Monoclinic SnCdZn2Te4 from first principles

SnCdZn2Te4 was derived from PbCdZn2Te4 (Pm; itself made from CdZnTe2 by substitution) by replacing Pb by Sn.

How was it computed?
r2SCAN: meta-GGA DFT (VASP), gave the structure
HSE06: hybrid DFT (VASP), at the r2SCAN geometry

Computing times, on virtual CPUs of a shared server
Method | k-points | One run
r2SCAN (VASP) | 3×6×2 | not given
GLLB-SC (GPAW) | 3×6×2 | 2 min on 8 CPUs
HSE06 (VASP) | 2×3×1 | not given
One run is the wall time to compute the 16-atom cell from scratch, at fixed geometry with those k-points, plus any analysis of its bands, orbitals and charges, which differs between methods.

The HSE06 k-mesh misses a band edge, which was reached by a step of 0.39 eV along the r2SCAN bands. Spin-orbit coupling is left out of the properties listed below, though the crystal holds Te.

Where are the atoms?
The crystal is monoclinic (Pm). Its primitive cell in extended XYZ format, in Å:
16
Lattice="-1.2672 0 -8.7388 0 -4.4212 0 -13.4571 0 -0.1163" pbc="T T T"
Zn -7.881 0 -8.32
Zn -1.033 0 -4.627
Zn -3.982 -2.211 -2.408
Zn -11.078 -2.211 -6.184
Cd -7.3 0 -4.376
Cd -4.214 -2.211 -6.977
Te -2.542 0 -2.442
Te -8.263 0 -1.698
Te -9.505 0 -6.21
Te -2.449 0 -6.943
Te -13.024 -2.211 -4.436
Te -5.604 -2.211 -4.504
Te -6.451 -2.211 -8.722
Te -12.568 -2.211 -8.504
Sn -13.097 0 -0.82
Sn -10.072 -2.211 -2.407

What does the calculation predict?
Band gap (eV): r2SCAN gives 1.01, HSE06 gives 1.32
Formation energy (eV/atom): r2SCAN gives −0.411
Volume per atom (Å³): r2SCAN gives 32.45
Harmonic-mean electron mass (m_e): r2SCAN gives 0.300

In r2SCAN the gap is indirect; the valence edge is mainly Te p. Local-orbital PBE in the program CP2K has no result, as its relaxation didn't settle in 14 steps.

What is known of its stability?
At 0 K, the machine-learned potential MACE-MPA-0 finds no imaginary vibration in a supercell of 32 atoms.